Relaxed structures: W2FeB2

A uniaxial stress strained W2FeB2 along [001]. Positive strain is tensile. The atoms and the rest of the lattice relaxed, so that the only stress is the imposed one.

W2FeB2 (P4/mbm), spin-polarized, relaxed in LDA (GPAW):
{"group": "P4/mbm", "cell": {"a": 5.649, "c": 3.146}, "sites": [["B", "4h", 0.1145, 0.3855, 0.5], ["Fe", "2b", 0, 0, 0.5], ["W", "4g", 0.1781, 0.6781, 0]]}

W2FeB2 (P4/mbm), spin-polarized, relaxed in TPSS (VASP):
{"group": "P4/mbm", "cell": {"a": 5.747, "c": 3.163}, "sites": [["B", "4h", 0.1136, 0.3864, 0.5], ["Fe", "2b", 0, 0, 0.5], ["W", "4g", 0.1785, 0.6785, 0]]}

W2FeB2 (P4/mbm), +0.5% uniaxial strain along [001], spin-polarized, relaxed in PBEsol (VASP) (doubtful):
{"group": "P4/mbm", "cell": {"a": 5.7, "c": 3.173}, "sites": [["B", "4h", 0.1144, 0.3856, 0.5], ["Fe", "2b", 0, 0, 0.5], ["W", "4g", 0.1784, 0.6784, 0]]}

W2FeB2 (P4/mbm), +0.5% uniaxial strain along [001], spin-polarized, relaxed in LDA (GPAW):
{"group": "P4/mbm", "cell": {"a": 5.639, "c": 3.162}, "sites": [["B", "4h", 0.1147, 0.3853, 0.5], ["Fe", "2b", 0, 0, 0.5], ["W", "4g", 0.1781, 0.6781, 0]]}

W2FeB2 (P4/mbm), +0.5% uniaxial strain along [001], spin-polarized, relaxed in TPSS (VASP):
{"group": "P4/mbm", "cell": {"a": 5.737, "c": 3.179}, "sites": [["B", "4h", 0.1138, 0.3862, 0.5], ["Fe", "2b", 0, 0, 0.5], ["W", "4g", 0.1784, 0.6784, 0]]}

W2FeB2 (P4/mbm), +1% uniaxial strain along [001], spin-polarized, relaxed in PBEsol (VASP) (doubtful):
{"group": "P4/mbm", "cell": {"a": 5.69, "c": 3.189}, "sites": [["B", "4h", 0.1146, 0.3854, 0.5], ["Fe", "2b", 0, 0, 0.5], ["W", "4g", 0.1784, 0.6784, 0]]}

W2FeB2 (P4/mbm), +1% uniaxial strain along [001], spin-polarized, relaxed in LDA (GPAW):
{"group": "P4/mbm", "cell": {"a": 5.628, "c": 3.178}, "sites": [["B", "4h", 0.115, 0.385, 0.5], ["Fe", "2b", 0, 0, 0.5], ["W", "4g", 0.1781, 0.6781, 0]]}

W2FeB2 (P4/mbm), +1% uniaxial strain along [001], spin-polarized, relaxed in TPSS (VASP):
{"group": "P4/mbm", "cell": {"a": 5.727, "c": 3.195}, "sites": [["B", "4h", 0.1139, 0.3861, 0.5], ["Fe", "2b", 0, 0, 0.5], ["W", "4g", 0.1784, 0.6784, 0]]}

W2FeB2 (P4/mbm), +1.5% uniaxial strain along [001], spin-polarized, relaxed in PBEsol (VASP) (doubtful):
{"group": "P4/mbm", "cell": {"a": 5.68, "c": 3.204}, "sites": [["B", "4h", 0.1148, 0.3852, 0.5], ["Fe", "2b", 0, 0, 0.5], ["W", "4g", 0.1784, 0.6784, 0]]}

W2FeB2 (P4/mbm), +1.5% uniaxial strain along [001], spin-polarized, relaxed in LDA (GPAW):
{"group": "P4/mbm", "cell": {"a": 5.617, "c": 3.193}, "sites": [["B", "4h", 0.1152, 0.3848, 0.5], ["Fe", "2b", 0, 0, 0.5], ["W", "4g", 0.1781, 0.6781, 0]]}

W2FeB2 (P4/mbm), +1.5% uniaxial strain along [001], spin-polarized, relaxed in TPSS (VASP):
{"group": "P4/mbm", "cell": {"a": 5.718, "c": 3.211}, "sites": [["B", "4h", 0.114, 0.386, 0.5], ["Fe", "2b", 0, 0, 0.5], ["W", "4g", 0.1784, 0.6784, 0]]}

W2FeB2 (P4/mbm), +1.5% uniaxial strain along [001], other dimensions held, spin-polarized, relaxed in PBEsol (VASP) (doubtful):
{"group": "P4/mbm", "cell": {"a": 5.71, "c": 3.204}, "sites": [["B", "4h", 0.1145, 0.3855, 0.5], ["Fe", "2b", 0, 0, 0.5], ["W", "4g", 0.1783, 0.6783, 0]]}

W2FeB2 (P4/mbm), +1.5% uniaxial strain along [001], other dimensions held, spin-polarized, relaxed in LDA (GPAW):
{"group": "P4/mbm", "cell": {"a": 5.649, "c": 3.193}, "sites": [["B", "4h", 0.1149, 0.3851, 0.5], ["Fe", "2b", 0, 0, 0.5], ["W", "4g", 0.178, 0.678, 0]]}

W2FeB2 (P4/mbm), +1.5% uniaxial strain along [001], other dimensions held, spin-polarized, relaxed in TPSS (VASP):
{"group": "P4/mbm", "cell": {"a": 5.747, "c": 3.211}, "sites": [["B", "4h", 0.1138, 0.3862, 0.5], ["Fe", "2b", 0, 0, 0.5], ["W", "4g", 0.1783, 0.6783, 0]]}
